Relaxed structures: IrS2O8

In IrS2O8, one O atom in 24 (site 1 of 3) was replaced by N, F or Cl. All runs used one cell of 33 atoms, in which the atoms and the lattice relaxed.

IrS2O8 (C2/m), spin-polarized, relaxed in r2SCAN+D3(BJ) (doubtful):
{"group": "C2/m", "cell": {"a": 9.467, "b": 6.718, "c": 4.587, "beta": 100.67}, "sites": [["Ir", "2a", 0, 0, 0], ["O", "4i", 0.1508, 0.5, 0.2438], ["O", "4i", 0.1699, 0, 0.3219], ["O", "8j", 0.1169, 0.1719, 0.7682], ["S", "4i", 0.1987, 0, 0.6568]]}

IrS2O8 (C2/m), spin-polarized, relaxed in rVV10:
{"group": "C2/m", "cell": {"a": 9.389, "b": 6.785, "c": 4.667, "beta": 101.31}, "sites": [["Ir", "2a", 0, 0, 0], ["O", "4i", 0.1418, 0.5, 0.2367], ["O", "4i", 0.1753, 0, 0.3251], ["O", "8j", 0.1193, 0.1732, 0.7698], ["S", "4i", 0.2041, 0, 0.66]]}

IrS2O8 (C2/m), spin-polarized, relaxed in HSE06+D3(BJ):
{"group": "C2/m", "cell": {"a": 9.574, "b": 6.825, "c": 4.537, "beta": 100.51}, "sites": [["Ir", "2a", 0, 0, 0], ["O", "4i", 0.1561, 0.5, 0.2456], ["O", "4i", 0.1681, 0, 0.3176], ["O", "8j", 0.1153, 0.1681, 0.7669], ["S", "4i", 0.196, 0, 0.6559]]}

N substituting for O (site 1 of 3) in IrS2O8 (C2/m), 1 in 24, spin-polarized, relaxed in r2SCAN+D3(BJ):
33
Lattice="0 -6.6767 0 3.9563 3.3384 4.4749 -10.3449 0 4.6336" pbc="T T T"
O -1.258 -5.522 1.071
O -1.258 -1.155 1.071
S -2.121 0 1.579
S -3.441 -3.338 3.022
O 2.641 -3.338 3.026
S 1.37 0 2.994
O -6.981 -3.338 3.136
O -2.136 0 3.1
O -6.843 0 3.441
O 2.729 0 3.387
O -4.308 -4.496 3.504
O -2.099 -3.338 3.466
O -4.308 -2.181 3.504
O 0.512 -1.155 3.528
O 0.512 1.155 3.528
Ir -5.619 -3.338 4.565
Ir -0.804 0 4.553
Ir -10.261 0 4.689
O -6.902 -4.492 5.621
O 0.488 -3.338 5.624
O -6.902 -2.184 5.621
O -2.112 -1.155 5.601
O -4.323 0 5.635
O -2.112 1.155 5.601
O -9.107 -3.338 5.734
O -4.242 -3.338 5.975
O 0.551 0 5.974
N -9.058 0 6.059
S -2.987 0 6.095
S -7.761 -3.338 6.17
S -4.235 -3.338 7.489
O -5.093 -2.183 8.003
O -5.093 2.183 8.003

N substituting for O (site 1 of 3) in IrS2O8 (C2/m), 1 in 24, spin-polarized, relaxed in rVV10 (doubtful):
33
Lattice="0 -6.8726 0 3.8174 3.4363 4.5217 -10.0615 0 4.7527" pbc="T T T"
O -1.272 -5.699 1.081
O -1.272 -1.174 1.081
O -3.23 -3.436 1.544
S -2.167 0 1.601
S 1.408 0 3.027
S -3.266 -3.436 3.076
O 2.477 -3.436 3.073
O -2.178 0 3.133
O 2.789 0 3.418
O -1.912 -3.436 3.546
O -6.515 0 3.545
O -4.158 -4.612 3.579
O -4.158 -2.26 3.579
O 0.545 -1.174 3.582
O 0.545 1.174 3.582
Ir -0.808 0 4.605
Ir -5.479 -3.436 4.653
Ir -9.974 0 4.821
O 0.295 -3.436 5.664
O -2.125 -1.175 5.692
O -4.371 0 5.738
O -2.125 1.175 5.692
O -6.773 -4.612 5.752
O -6.773 -2.26 5.752
O -9.013 -3.436 5.878
O -4.063 -3.436 6.089
N -8.741 0 6.191
S -3.013 0 6.194
S -7.644 -3.436 6.309
S -4.059 -3.436 7.62
O -3.055 0 7.74
O -4.942 -2.261 8.152
O -4.942 2.261 8.152

F substituting for O (site 1 of 3) in IrS2O8 (C2/m), 1 in 24, spin-polarized, relaxed in r2SCAN+D3(BJ):
33
Lattice="0 -6.7593 0 3.9662 3.3797 4.4722 -10.3347 0 4.6004" pbc="T T T"
O -1.296 -5.603 1.068
O -1.296 -1.157 1.068
S -2.16 0 1.574
S -3.419 -3.38 2.996
O 2.546 -3.38 3.032
O -6.958 -3.38 3.105
O -2.184 0 3.08
S 1.461 0 3.168
O -2.074 -3.38 3.434
O -6.848 0 3.449
O 2.849 0 3.363
O -4.285 -4.535 3.494
O -4.285 -2.224 3.494
O 0.63 -1.173 3.507
O 0.63 1.173 3.507
Ir -5.586 -3.38 4.545
Ir -0.823 0 4.536
O -2.119 -1.15 5.548
O -2.119 1.15 5.548
O -6.905 -4.538 5.611
O 0.468 -3.38 5.583
O -6.905 -2.222 5.611
O -4.334 0 5.628
O -9.109 -3.38 5.69
O -4.212 -3.38 5.963
O 0.555 0 5.956
S -7.756 -3.38 6.106
F -8.925 0 6.062
S -2.994 0 6.073
S -4.224 -3.38 7.474
O -5.086 -2.223 7.977
O -5.086 2.223 7.977
Ir -6.413 -3.38 9.006

F substituting for O (site 1 of 3) in IrS2O8 (C2/m), 1 in 24, spin-polarized, relaxed in rVV10:
33
Lattice="0 -6.8162 0 3.8905 3.4081 4.5232 -10.2614 0 4.7629" pbc="T T T"
O -1.292 -5.641 1.099
O -1.292 -1.175 1.099
O -3.342 -3.408 1.557
S -2.187 0 1.609
S -3.361 -3.408 3.089
O 2.462 -3.408 3.052
O -2.239 0 3.133
S 1.477 0 3.256
O 2.89 0 3.416
O -2.003 -3.408 3.548
O -4.254 -4.583 3.597
O -4.254 -2.234 3.597
O 0.633 -1.195 3.593
O -6.717 0 3.575
O 0.633 1.195 3.593
Ir -0.857 0 4.629
Ir -5.568 -3.408 4.665
O 0.355 -3.408 5.636
O -2.179 -1.171 5.656
O -2.179 1.171 5.656
O -6.901 -4.585 5.753
O -9.143 -3.408 5.847
O -6.901 -2.231 5.753
O -4.433 0 5.75
O -4.179 -3.408 6.114
F -8.831 0 6.209
S -3.07 0 6.193
S -7.77 -3.408 6.265
S -4.188 -3.408 7.648
O -3.069 0 7.723
O -5.071 -2.232 8.164
O -5.071 2.232 8.164
Ir -6.405 -3.408 9.223

Cl substituting for O (site 1 of 3) in IrS2O8 (C2/m), 1 in 24, spin-polarized, relaxed in r2SCAN+D3(BJ) (doubtful):
33
Lattice="0 -7.7278 0 3.6986 3.8639 4.6833 -9.1918 0 4.4581" pbc="T T T"
O -1.131 -6.572 1.149
O -1.131 -1.156 1.149
O 0.795 -3.864 1.406
S -1.983 0 1.673
S -2.888 -3.864 2.863
O -5.798 0 3.005
O -1.99 0 3.192
O -1.544 -3.864 3.295
O 2.25 -3.864 3.275
O -3.75 -5.023 3.366
O -3.75 -2.704 3.366
S 1.653 0 3.365
O 0.776 -1.172 3.673
O 0.776 1.172 3.673
Ir -4.995 -3.864 4.477
Ir -0.653 0 4.661
O -6.206 -5.014 5.644
O -6.206 -2.714 5.644
O -1.938 -1.152 5.718
Cl -7.321 0 5.728
O -1.938 1.152 5.718
O -3.507 -3.864 5.768
O 0.371 -3.864 5.918
O -4.14 0 5.863
O 0.774 0 6.039
S -7.033 -3.864 6.233
S -2.789 0 6.276
S -3.452 -3.864 7.274
O -4.286 -2.703 7.809
O -2.743 0 7.785
O -4.286 2.703 7.809
O -6.187 0 8.214
Ir -5.435 -3.864 9.064

Cl substituting for O (site 1 of 3) in IrS2O8 (C2/m), 1 in 24, spin-polarized, relaxed in rVV10:
33
Lattice="0 -7.7398 0 3.6498 3.8699 4.7551 -9.1414 0 4.5824" pbc="T T T"
O -1.137 -6.565 1.17
O -1.137 -1.175 1.17
O 0.7 -3.87 1.42
S -2.013 0 1.715
S -2.833 -3.87 2.941
O -5.704 0 3.105
O -2.03 0 3.249
O 2.166 -3.87 3.317
O -1.475 -3.87 3.392
S 1.683 0 3.437
O -3.718 -5.049 3.456
O -3.718 -2.691 3.456
O 0.796 -1.194 3.761
O 0.796 1.194 3.761
Ir -4.983 -3.87 4.578
Ir -0.662 0 4.76
O -6.211 -5.039 5.773
O -6.211 -2.701 5.773
O -1.976 -1.172 5.827
Cl -7.254 0 5.848
O -1.976 1.172 5.827
O -3.468 -3.87 5.901
O 0.279 -3.87 6.007
O -4.212 0 5.981
O 0.789 0 6.169
S -7.058 -3.87 6.371
S -2.84 0 6.398
S -3.421 -3.87 7.425
O -2.799 0 7.931
O -4.281 -2.69 7.972
O -4.281 2.69 7.972
O -6.077 0 8.384
Ir -5.444 -3.87 9.246

Cl substituting for O (site 1 of 3) in IrS2O8 (C2/m), 1 in 24, spin-polarized, relaxed in HSE06+D3(BJ):
33
Lattice="0 -7.7496 0 3.6978 3.8748 4.6523 -9.2038 0 4.4396" pbc="T T T"
O -1.147 -6.597 1.152
O -1.147 -1.152 1.152
O 0.824 -3.875 1.363
S -1.98 0 1.651
S -2.906 -3.875 2.849
O -5.798 0 2.976
O -1.559 -3.875 3.24
O 2.273 -3.875 3.23
O -1.981 0 3.188
S 1.62 0 3.329
O -3.751 -5.027 3.361
O -3.751 -2.723 3.361
O 0.729 -1.157 3.636
O 0.729 1.157 3.636
O 2.945 0 3.775
Ir -4.992 -3.875 4.467
Ir -0.673 0 4.619
O -6.196 -5.015 5.596
O -6.196 -2.734 5.596
O -3.538 -3.875 5.749
O -1.936 -1.142 5.669
Cl -7.327 0 5.744
O -1.936 1.142 5.669
O -4.128 0 5.83
O 0.368 -3.875 5.907
O 0.718 0 5.996
S -7.03 -3.875 6.194
S -2.783 0 6.236
S -3.459 -3.875 7.259
O -2.714 0 7.73
O -4.269 -2.719 7.793
O -4.269 2.719 7.793
Ir -5.439 -3.875 9.028
